Crystal record: Cr5MoGe2 (P-4m2)

Cr5MoGe2 was built from Cr3Ge (Pm-3n) by replacing 16.7% of the Cr by Mo in an ordered pattern.

Method
The geometry is from r2SCAN (VASP, 500 eV cutoff) under symmetry constraints. Values from PBEsol (VASP) and the machine-learned potential SevenNet-l3i5 follow a separate relaxation.

Computing times, on virtual CPUs of a shared Intel Xeon server
Method | k-points | One run
r2SCAN (VASP) | 9×9×9 | not given
r2SCAN (GPAW) | 9×9×9 | 3.3 min on 8 CPUs
PBEsol (VASP) | 9×9×9 | not given
OFR2 (VASP) | 9×9×9 | not given
TPSS (VASP) | 9×9×9 | not given
SevenNet-l3i5 | n/a | under 1 s on 1 CPU
One run is the wall time to compute the 8-atom cell from scratch, at fixed geometry with those k-points, plus any analysis of its bands, orbitals and charges, which differs between methods.

The properties listed below are for a state with no moment on Cr. The density of states is a broadened average over interpolated bands, and can be 20% or more from the value at the Fermi level itself.

Structure
The crystal is tetragonal (P-4m2). Its primitive cell in POSCAR format:
Cr5MoGe2
1.0
4.6726 0 0
0 4.5958 0
0 0 4.5958
Mo Cr Ge
1 5 2
Direct
0.25 0 0.5
0.75 0 0.5
0.4947 0.7452 0
0.4947 0.2548 0
0.0053 0.5 0.7548
0.0053 0.5 0.2452
0.9842 0 0
0.5158 0.5 0.5

Properties
Property | r2SCAN | PBEsol | SevenNet-l3i5
Formation energy (eV/atom) | 0.084 | −0.143 | −0.164
Volume per atom (Å³) | 12.34 | 12.20 | 12.59
Bulk modulus (GPa) | n/a | n/a | 226
Density of states within 0.4 eV of E_F (states/eV per atom) | 0.72 | 0.75 | n/a

It has no band gap in r2SCAN, and the states at the Fermi level are mainly Cr d.

Stability
At 0 K, SevenNet-l3i5 finds no imaginary vibration in a supercell of 64 atoms. In r2SCAN it is unstable against its elements.